Computed properties of LiScO2 (R-3m)

This crystal was built from CuCrO2 (R-3m) by replacing Cu by Li, then replacing Cr by Sc.

The geometry is from PBEsol (VASP, 520 eV cutoff) under symmetry constraints. Values from the machine-learned potential MACE-MPA-0 and SCAN (VASP) follow a separate relaxation.

Computing times, on virtual CPUs of a shared server
Method | k-points | One run
PBEsol (VASP) | 6×9×6 | 1.7 min on 1 CPU
SCAN (VASP) | 6×9×6 | 2.6 min on 2 CPUs
MACE-MPA-0 | n/a | under 1 s on 1 CPU
One run is the wall time to compute the 8-atom cell from scratch, at fixed geometry with those k-points, plus any analysis of its bands, orbitals and charges, which differs between methods.

The crystal is trigonal (R-3m). Its 8-atom cell in JSON:
{"lattice_angstrom": [[5.1207, 0.0, 1.5363], [0.0, 3.0869, 0.0], [0.3091, 0.0, 5.1686]], "species": ["O", "O", "O", "O", "Sc", "Sc", "Li", "Li"], "fractional": [[0.7436, 0.5, 0.269], [0.7564, 0.0, 0.731], [0.2436, 0.0, 0.269], [0.2564, 0.5, 0.731], [0.0, 0.5, 0.5], [0.5, 0.0, 0.5], [0.0, 0.0, 0.0], [0.5, 0.5, 0.0]]}

Band gap (eV): PBEsol gives 3.81, SCAN gives 4.40
Formation energy (eV/atom): PBEsol gives −3.061
Volume per atom (Å³): PBEsol gives 10.03, MACE-MPA-0 gives 10.44, SCAN gives 10.14
Bulk modulus (GPa): PBEsol gives 115, MACE-MPA-0 gives 111
Shear modulus (GPa): PBEsol gives 70, MACE-MPA-0 gives 66
Debye temperature from elasticity (K): PBEsol gives 688, MACE-MPA-0 gives 674

In PBEsol the valence edge is mainly O p; the conduction edge is mainly Sc d.

A sample of this composition has been made, with a cell that fits I41/amd (Zhao et al., 2015).

At 0 K, PBEsol finds no imaginary vibration at the zone centre.